Relaxed structures: HfTaN2

The amount of Zr in HfTaN2 was varied, by putting it in place of one Hf atom (site 2 of 2) in cells of 48 and 24 atoms. In each cell the atoms and the lattice relaxed.

Zr substituting for Hf (site 2 of 2) in HfTaN2 (Amm2), 8.33% Zr, relaxed in PBEsol:
{"group": "Amm2", "cell": {"a": 9.087, "b": 10.96, "c": 10.501}, "sites": [["Hf", "2a", 0, 0, 0.4168], ["Hf", "2b", 0.5, 0, 0.1664], ["Hf", "2b", 0.5, 0, 0.6664], ["Hf", "8f", 0.1668, 0.2499, 0], ["Hf", "8f", 0.3333, 0.2497, 0.2498], ["N", "4d", 0, 0.1234, 0.5884], ["N", "4d", 0, 0.1241, 0.0897], ["N", "4e", 0.5, 0.1234, 0.3383], ["N", "4e", 0.5, 0.1236, 0.838], ["N", "8f", 0.1669, 0.1234, 0.331], ["N", "8f", 0.1684, 0.1239, 0.8303], ["N", "8f", 0.333, 0.1233, 0.0807], ["N", "8f", 0.3332, 0.1235, 0.5808], ["Ta", "4c", 0.1663, 0, 0.1672], ["Ta", "4c", 0.1668, 0, 0.6669], ["Ta", "4c", 0.3337, 0, 0.4169], ["Ta", "4c", 0.3337, 0, 0.9166], ["Ta", "4d", 0, 0.2496, 0.7501], ["Ta", "4e", 0.5, 0.2499, 0.9995], ["Zr", "2a", 0, 0, 0.9166]]}

Zr substituting for Hf (site 2 of 2) in HfTaN2 (Amm2), 8.33% Zr, relaxed in r2SCAN:
{"group": "Amm2", "cell": {"a": 9.12, "b": 11.055, "c": 10.548}, "sites": [["Hf", "2a", 0, 0, 0.4163], ["Hf", "2b", 0.5, 0, 0.1658], ["Hf", "2b", 0.5, 0, 0.6658], ["Hf", "8f", 0.1676, 0.25, 0.0002], ["Hf", "8f", 0.3326, 0.2497, 0.2501], ["N", "4d", 0, 0.1234, 0.588], ["N", "4d", 0, 0.1242, 0.0895], ["N", "4e", 0.5, 0.1234, 0.3378], ["N", "4e", 0.5, 0.1236, 0.8376], ["N", "8f", 0.1671, 0.1233, 0.3313], ["N", "8f", 0.1687, 0.124, 0.8305], ["N", "8f", 0.3329, 0.1232, 0.081], ["N", "8f", 0.3331, 0.1235, 0.5811], ["Ta", "4c", 0.1655, 0, 0.1677], ["Ta", "4c", 0.1661, 0, 0.6673], ["Ta", "4c", 0.3345, 0, 0.4174], ["Ta", "4c", 0.3346, 0, 0.917], ["Ta", "4d", 0, 0.2496, 0.749], ["Ta", "4e", 0.5, 0.2499, 0.9985], ["Zr", "2a", 0, 0, 0.9161]]}

Zr substituting for Hf (site 2 of 2) in HfTaN2 (Amm2), 16.7% Zr, relaxed in PBEsol:
{"group": "Pmm2", "cell": {"a": 5.479, "b": 9.095, "c": 5.254}, "sites": [["Hf", "1d", 0.5, 0.5, 0.1673], ["Hf", "2g", 0, 0.1665, 0.5003], ["Hf", "2g", 0, 0.3337, 0.0009], ["N", "2e", 0.2521, 0, 0.3201], ["N", "2f", 0.253, 0.5, 0.824], ["N", "4i", 0.2522, 0.1685, 0.8391], ["N", "4i", 0.2533, 0.3331, 0.3388], ["Ta", "1a", 0, 0, 0.9984], ["Ta", "1b", 0, 0.5, 0.5009], ["Ta", "2h", 0.5, 0.1668, 0.1656], ["Ta", "2h", 0.5, 0.3336, 0.6669], ["Zr", "1c", 0.5, 0, 0.666]]}

Zr substituting for Hf (site 2 of 2) in HfTaN2 (Amm2), 16.7% Zr, relaxed in r2SCAN:
{"group": "Pmm2", "cell": {"a": 5.527, "b": 9.128, "c": 5.278}, "sites": [["Hf", "1d", 0.5, 0.5, 0.1683], ["Hf", "2g", 0, 0.1671, 0.5001], ["Hf", "2g", 0, 0.333, 0.0007], ["N", "2e", 0.2518, 0, 0.3204], ["N", "2f", 0.253, 0.5, 0.8249], ["N", "4i", 0.2522, 0.1688, 0.8388], ["N", "4i", 0.2534, 0.333, 0.3383], ["Ta", "1a", 0, 0, 0.0003], ["Ta", "1b", 0, 0.5, 0.5031], ["Ta", "2h", 0.5, 0.1662, 0.1645], ["Ta", "2h", 0.5, 0.3345, 0.6659], ["Zr", "1c", 0.5, 0, 0.6667]]}
